Relaxed structures: LaFeNi4

Biaxial strain was applied to LaFeNi4 in the (11-20) plane. Positive strain is tensile. The atoms and the rest of the lattice relaxed, so that the only stress is the imposed one.

LaFeNi4 (P-6m2), -1.2% biaxial strain in the (11-20) plane, spin-polarized, relaxed in PBEsol (VASP):
{"group": "Amm2", "cell": {"a": 3.868, "b": 5.019, "c": 8.482}, "sites": [["Fe", "2a", 0, 0, 0.0008], ["La", "2a", 0, 0, 0.6664], ["Ni", "2a", 0, 0, 0.3328], ["Ni", "2b", 0.5, 0, 0.1669], ["Ni", "4e", 0.5, 0.2499, 0.4165]]}

LaFeNi4 (P-6m2), +1.2% biaxial strain in the (11-20) plane, spin-polarized, relaxed in PBEsol (VASP):
{"group": "Amm2", "cell": {"a": 3.962, "b": 4.899, "c": 8.688}, "sites": [["Fe", "2a", 0, 0, 0.0013], ["La", "2a", 0, 0, 0.3331], ["Ni", "2a", 0, 0, 0.6656], ["Ni", "2b", 0.5, 0, 0.8332], ["Ni", "4e", 0.5, 0.2497, 0.5834]]}

LaFeNi4 (P-6m2), +2.4% biaxial strain in the (11-20) plane, spin-polarized, relaxed in PBEsol (VASP):
{"group": "Amm2", "cell": {"a": 4.009, "b": 4.846, "c": 8.791}, "sites": [["Fe", "2a", 0, 0, 0.0031], ["La", "2a", 0, 0, 0.333], ["Ni", "2a", 0, 0, 0.664], ["Ni", "2b", 0.5, 0, 0.8333], ["Ni", "4e", 0.5, 0.2496, 0.5833]]}

LaFeNi4 (P-6m2), +2.4% biaxial strain in the (11-20) plane, other dimensions held, spin-polarized, relaxed in PBEsol (VASP):
{"group": "Amm2", "cell": {"a": 4.009, "b": 4.956, "c": 8.791}, "sites": [["Fe", "2a", 0, 0, 0.0017], ["La", "2a", 0, 0, 0.3331], ["Ni", "2a", 0, 0, 0.6652], ["Ni", "2b", 0.5, 0, 0.8332], ["Ni", "4e", 0.5, 0.2496, 0.5834]]}
